Relaxed structures: Ca4AuAgN2

One point defect at a time was put into Ca4AuAgN2: Ca vacancy (site 1 of 4); Ag vacancy. The perfect cell has 32 atoms. Its lattice was held, and the atoms relaxed.

Ca4AuAgN2 (Pm), relaxed in r2SCAN (our DFT code):
{"group": "Pm", "cell": {"a": 3.558, "b": 4.906, "c": 9.284, "beta": 101.05}, "sites": [["Ag", "1a", 0.8225, 0, 0.6446], ["Au", "1b", 0.7447, 0.5, 0.4901], ["Ca", "1a", 0.0002, 0, 0.0003], ["Ca", "1a", 0.1779, 0, 0.3556], ["Ca", "1b", 0.389, 0.5, 0.778], ["Ca", "1b", 0.5669, 0.5, 0.1338], ["N", "1a", 0.5901, 0, 0.1798], ["N", "1b", 0.9762, 0.5, 0.9527]]}

Ca4AuAgN2 (Pm), relaxed in PBEsol (our DFT code):
{"group": "Pm", "cell": {"a": 3.523, "b": 4.865, "c": 9.201, "beta": 101.04}, "sites": [["Ag", "1a", 0.8222, 0, 0.644], ["Au", "1b", 0.7449, 0.5, 0.4905], ["Ca", "1a", 0.1784, 0, 0.3566], ["Ca", "1a", 0.9997, 0, 0.9992], ["Ca", "1b", 0.3884, 0.5, 0.777], ["Ca", "1b", 0.5676, 0.5, 0.1353], ["N", "1a", 0.5902, 0, 0.1799], ["N", "1b", 0.9761, 0.5, 0.9526]]}

Ca4AuAgN2 (Pm), relaxed in SG4 (VASP):
{"group": "Pm", "cell": {"a": 3.531, "b": 4.873, "c": 9.224, "beta": 101.04}, "sites": [["Ag", "1a", 0.8218, 0, 0.6438], ["Au", "1b", 0.7454, 0.5, 0.4905], ["Ca", "1a", 0.1782, 0, 0.3566], ["Ca", "1a", 0.9994, 0, 0.9989], ["Ca", "1b", 0.3885, 0.5, 0.7769], ["Ca", "1b", 0.5679, 0.5, 0.1357], ["N", "1a", 0.59, 0, 0.1802], ["N", "1b", 0.9762, 0.5, 0.9522]]}

A neutral Ca vacancy (site 1 of 4) in Ca4AuAgN2 (Pm), 32-atom cell, relaxed in r2SCAN (our DFT code):
31
Lattice="4.9055 7.1156 0 -4.9055 7.1156 0 0 -1.7789 9.1122" pbc="T T T"
N -2.441 3.55 0.435
N 2.441 3.55 0.435
N -2.255 7.127 0.548
N 2.255 7.127 0.548
Ca -2.558 5.348 1.967
Ca 2.558 5.348 1.967
Ca -2.572 8.881 2.026
Ca 2.572 8.881 2.026
Ag 0 3.954 3.212
Ag 0 7.202 3.188
Ag 0 -0.096 3.313
Ag 0 10.311 3.259
Au -2.479 3.8 4.626
Au 2.479 3.8 4.626
Au -2.439 6.886 4.631
Au 2.439 6.886 4.631
Ca 0 1.885 5.783
Ca 0 5.36 5.924
Ca 0 8.788 5.869
Ca 0 12.43 6.04
N 0 0.171 7.275
N 0 10.502 7.344
N 0 3.578 7.42
N 0 7.089 7.468
Ca -2.564 3.619 7.964
Ca 2.564 3.619 7.964
Ca -2.564 7.048 7.977
Ca 2.564 7.048 7.977
Ca 0 1.823 9.015
Ca 0 5.33 9.095
Ca 0 8.827 9.072

A neutral Ca vacancy (site 1 of 4) in Ca4AuAgN2 (Pm), 32-atom cell, relaxed in PBEsol (our DFT code):
31
Lattice="4.865 7.0462 0 -4.865 7.0462 0 0 -1.7615 9.0308" pbc="T T T"
Ca 0 7.039 0.005
N -2.42 3.513 0.43
N 2.42 3.513 0.43
N -2.245 7.062 0.533
N 2.245 7.062 0.533
Ca -2.545 5.297 1.949
Ca 2.545 5.297 1.949
Ca -2.555 8.794 2.02
Ca 2.555 8.794 2.02
Ag 0 3.951 3.189
Ag 0 7.11 3.17
Ag 0 10.23 3.239
Ag 0 -0.117 3.289
Au -2.459 3.777 4.583
Au 2.459 3.777 4.583
Au -2.419 6.8 4.593
Au 2.419 6.8 4.593
Ca 0 1.869 5.715
Ca 0 8.699 5.809
Ca 0 5.308 5.875
Ca 0 12.308 5.971
N 0 0.172 7.204
N 0 10.396 7.278
N 0 3.54 7.36
N 0 7.022 7.41
Ca -2.538 3.582 7.877
Ca 2.538 3.582 7.877
Ca -2.54 6.98 7.89
Ca 2.54 6.98 7.89
Ca 0 1.801 8.948
Ca 0 8.741 9.008

A neutral Ca vacancy (site 1 of 4) in Ca4AuAgN2 (Pm), 32-atom cell, relaxed in SG4 (VASP):
31
Lattice="4.8726 7.0624 0 -4.8726 7.0624 0 0 -1.7656 9.0537" pbc="T T T"
Ca 0 7.056 0.006
N -2.422 3.52 0.431
N 2.422 3.52 0.431
N -2.251 7.079 0.535
N 2.251 7.079 0.535
Ca -2.543 5.307 1.952
Ca 2.543 5.307 1.952
Ca -2.561 8.814 2.03
Ca 2.561 8.814 2.03
Ag 0 3.965 3.202
Ag 0 7.124 3.178
Ag 0 -0.156 3.3
Ag 0 10.287 3.252
Au -2.462 3.791 4.595
Au 2.462 3.791 4.595
Au -2.421 6.813 4.602
Au 2.421 6.813 4.602
Ca 0 1.871 5.724
Ca 0 8.721 5.821
Ca 0 5.322 5.89
Ca 0 12.336 5.986
N 0 0.172 7.22
N 0 10.421 7.298
N 0 3.547 7.378
N 0 7.039 7.429
Ca -2.54 3.589 7.893
Ca 2.54 3.589 7.893
Ca -2.542 6.997 7.908
Ca 2.542 6.997 7.908
Ca 0 1.803 8.971
Ca 0 8.762 9.034

A neutral Ag vacancy in Ca4AuAgN2 (Pm), 32-atom cell, spin-polarized, relaxed in r2SCAN (our DFT code):
31
Lattice="4.9055 7.1156 0 -4.9055 7.1156 0 0 -1.7789 9.1122" pbc="T T T"
Ca 0 7.113 0.026
N -2.456 3.557 0.425
N 2.456 3.557 0.425
N -2.503 7.116 0.466
N 2.503 7.116 0.466
Ca -2.476 5.321 2.032
Ca 2.476 5.321 2.032
Ca -2.476 8.909 2.031
Ca 2.476 8.909 2.031
Ag 0 3.72 3.223
Ag 0 7.107 3.217
Ag 0 10.518 3.222
Au -2.452 3.549 4.651
Au 2.452 3.549 4.651
Au -2.445 7.124 4.68
Au 2.445 7.124 4.68
Ca 0 1.771 5.834
Ca 0 12.468 5.813
Ca 0 5.325 5.892
Ca 0 8.9 5.884
N 0 0.002 7.456
N 0 3.565 7.484
N 0 7.103 7.477
N 0 10.679 7.455
Ca -2.455 3.56 7.891
Ca 2.455 3.56 7.891
Ca -2.461 7.114 7.893
Ca 2.461 7.114 7.893
Ca 0 1.783 9.094
Ca 0 8.892 9.105
Ca 0 12.454 9.06

A neutral Ag vacancy in Ca4AuAgN2 (Pm), 32-atom cell, spin-polarized, relaxed in PBEsol (our DFT code):
31
Lattice="4.865 7.0462 0 -4.865 7.0462 0 0 -1.7615 9.0308" pbc="T T T"
Ca 0 7.042 0.041
Ca 0 10.564 0.007
N -2.434 3.523 0.426
N 2.434 3.523 0.426
N -2.482 7.046 0.459
N 2.482 7.046 0.459
Ca -2.467 5.272 2.023
Ca 2.467 5.272 2.023
Ca -2.467 8.82 2.021
Ca 2.467 8.82 2.021
Ag 0 3.738 3.203
Ag 0 7.037 3.194
Ag 0 10.361 3.203
Au -2.431 3.51 4.6
Au 2.431 3.51 4.6
Au -2.417 7.06 4.639
Au 2.417 7.06 4.639
Ca 0 12.344 5.746
Ca 0 1.757 5.767
Ca 0 5.279 5.837
Ca 0 8.807 5.83
N 0 0.002 7.384
N 0 3.528 7.414
N 0 7.034 7.42
N 0 10.576 7.388
Ca -2.435 3.525 7.807
Ca 2.435 3.525 7.807
Ca -2.44 7.045 7.81
Ca 2.44 7.045 7.81
Ca 0 1.768 9.02
Ca 0 12.333 8.984
